Ba4MgS5 (R-3m)

Ba4MgS5 was built from Ca4MgSe5 (R-3m) by replacing Ca by Ba, then replacing Se by S.

Structure relaxed by r2SCAN in our DFT code. Relaxed separately: the hybrid HSE06 (our DFT code), PBEsol (our DFT code) and the machine-learned potential PET-OMAD-S+D3(BJ).

Computing times, on virtual CPUs of a shared AMD EPYC server
Method | k-points | One run
r2SCAN (our DFT code) | 6×6×6 | 76 s on 1 CPU
PBEsol (our DFT code) | 6×6×6 | 46 s on 1 CPU
mBEEF (VASP) | 6×6×6 | not given
r2SCAN+D3(BJ) (our DFT code) | 6×6×6 | 41 s on 1 CPU
DSH (our DFT code) | 4×4×4 | 1.9 min on 2 CPUs
HSE06 (our DFT code) | 4×4×4 | 63 s on 2 CPUs
PET-OMAD-S+D3(BJ) | n/a | under 1 s on 1 CPU
One run is the wall time to compute the 10-atom cell from scratch, at fixed geometry with those k-points, plus any analysis of its bands, orbitals and charges, which differs between methods. One run of DSH (our DFT code) leaves out the run for its permittivity. Semilocal runs correct the energies, forces and stresses of HSE06 (our DFT code) for a coarse k-mesh, and a single run's time leaves them out.

A machine-learned potential finds that this structure, once disturbed, distorts and gains at least 17 meV per atom. The formation energy's elemental references include the S8 molecule. The HSE06 k-mesh is coarse, which can put its gap about 0.05 eV off.

Trigonal, R-3m (No. 166, hexagonal axes), with a = 4.373 Å, c = 53.766 Å
Mg 3a (0, 0, 0)
Ba 6c (0, 0, 0.2023), 6c (0, 0, 0.3931)
S 3b (0, 0, 1/2), 6c (0, 0, 0.0954), 6c (0, 0, 0.3088)

Ba has 6 S at 3.16 to 3.17 Å; Mg has 6 S at 2.85 Å.

Property | r2SCAN | HSE06 | PBEsol | PET-OMAD-S+D3(BJ)
Band gap (eV) | 2.40 | 2.95 | 1.88 | n/a
Formation energy (eV/atom) | −2.201 | −2.078 | −1.950 | −2.059
Volume per atom (Å³) | 29.68 | 29.44 | 28.52 | 27.54
Mean static permittivity | 22.9 | n/a | 17.6 | n/a
Bulk modulus (GPa) | n/a | 48 | 50 | 54
Harmonic-mean electron mass (m_e) | 0.480 | 0.464 | 0.446 | n/a
Harmonic-mean hole mass (m_e) | 0.86 | 0.78 | 0.67 | n/a
Long-wavelength refractive index | 2.16 | n/a | 2.32 | n/a
Shear modulus (GPa) | n/a | 20 | 22 | 24
Debye temperature from elasticity (K) | n/a | 236 | 248 | 258
Highest TO phonon at Γ (cm⁻¹) | 291 | 292 | 286 | 298

In r2SCAN the gap is indirect; the valence edge is mainly S p; the conduction edge is mainly Ba d.

At 0 K, r2SCAN finds no imaginary vibration at the zone centre.